Relaxed structures: Ti2ZrMoSi4

A uniaxial stress strained Ti2ZrMoSi4 along [001]. Positive strain is tensile. Indices refer to the conventional cell of the ordered crystal (Pm). The atoms and the rest of the lattice relaxed, so that the only stress is the imposed one.

Ti2ZrMoSi4 (Pm), -1% uniaxial strain along [001], relaxed in PBE (VASP):
{"group": "Pm", "cell": {"a": 5.067, "b": 3.722, "c": 6.509, "beta": 91.35}, "sites": [["Mo", "1a", 0.8739, 0, 0.1751], ["Si", "1a", 0.1363, 0, 0.5554], ["Si", "1a", 0.3558, 0, 0.0321], ["Si", "1b", 0.6473, 0.5, 0.9517], ["Si", "1b", 0.8594, 0.5, 0.4605], ["Ti", "1a", 0.6276, 0, 0.6758], ["Ti", "1b", 0.1307, 0.5, 0.8245], ["Zr", "1b", 0.369, 0.5, 0.3249]]}

Ti2ZrMoSi4 (Pm), -3% uniaxial strain along [001], relaxed in PBE (VASP):
{"group": "Pm", "cell": {"a": 5.08, "b": 3.759, "c": 6.377, "beta": 91.35}, "sites": [["Mo", "1a", 0.8726, 0, 0.1742], ["Si", "1a", 0.135, 0, 0.5562], ["Si", "1a", 0.3569, 0, 0.0318], ["Si", "1b", 0.6464, 0.5, 0.9508], ["Si", "1b", 0.8605, 0.5, 0.46], ["Ti", "1a", 0.629, 0, 0.6738], ["Ti", "1b", 0.1308, 0.5, 0.8267], ["Zr", "1b", 0.3687, 0.5, 0.3265]]}

Ti2ZrMoSi4 (Pm), -3% uniaxial strain along [001], other dimensions held, relaxed in PBE (VASP):
{"group": "Pm", "cell": {"a": 5.06, "b": 3.705, "c": 6.377, "beta": 91.29}, "sites": [["Mo", "1a", 0.8734, 0, 0.174], ["Si", "1a", 0.1358, 0, 0.5566], ["Si", "1a", 0.3566, 0, 0.0316], ["Si", "1b", 0.6463, 0.5, 0.9504], ["Si", "1b", 0.8603, 0.5, 0.4604], ["Ti", "1a", 0.6282, 0, 0.6739], ["Ti", "1b", 0.1299, 0.5, 0.8267], ["Zr", "1b", 0.3696, 0.5, 0.3264]]}
